Ca8Zn6CdSn (Cmmm)

Ca8Zn6CdSn was built from Ca4Zn3In (I4/mmm) by replacing 50% of the In by Cd in an ordered pattern, then replacing In by Sn.

Method
VASP relaxed the cell in r2SCAN, with PBE PAW potentials (Ca_sv, Zn, Cd, Sn_d), a 450 eV cutoff, Gaussian smearing of 0.1 eV. A copy was also relaxed with PBEsol (GPAW) and the machine-learned potential PET-OMat-S.

Computing times, on virtual CPUs of a shared Intel Xeon server
Method | k-points | One run
r2SCAN (VASP) | 4×5×5 | not given
r2SCAN (GPAW) | 4×5×5 | 4.4 h on 8 CPUs
PBEsol (GPAW) | 4×5×5 | 35 min on 8 CPUs
PET-OMat-S | n/a | under 1 s on 1 CPU
One run is the wall time to compute the 16-atom cell from scratch, at fixed geometry with those k-points, plus any analysis of its bands, orbitals and charges, which differs between methods.

The density of states is a broadened average over interpolated bands, and can be 20% or more from the value at the Fermi level itself.

Structure
The crystal is orthorhombic (Cmmm). Its primitive cell in POSCAR format:
Ca8Zn6CdSn
1.0
-5.2653 5.2653 0
-5.2103 -5.2103 0
2.6051 2.6051 7.4103
Ca Zn Cd Sn
8 6 1 1
Direct
0.7504 0.3776 0.2557
0.2496 0.8781 0.2557
0.7504 0.1219 0.7443
0.2496 0.6224 0.7443
0.7504 0.8781 0.2557
0.2496 0.3776 0.2557
0.7504 0.6224 0.7443
0.2496 0.1219 0.7443
0 0 0
0.5 0.5 0
0 0.2507 0.5014
0.5 0.7473 0.4946
0.5 0.2527 0.5054
0 0.7493 0.4986
0 0.5 0
0.5 0 0

Stability
At 0 K, PET-OMat-S finds no imaginary vibration at the zone centre.

Properties
Formation energy (eV/atom): r2SCAN gives −0.322, PBEsol gives −0.290, PET-OMat-S gives −0.320
Volume per atom (Å³): r2SCAN gives 25.41, PBEsol gives 24.55, PET-OMat-S gives 25.97
Bulk modulus (GPa): PET-OMat-S gives 31
Density of states within 0.4 eV of E_F (states/eV per atom): r2SCAN gives 0.54, PBEsol gives 0.58

It has no band gap in r2SCAN, and the states at the Fermi level are mainly Zn p and Ca d.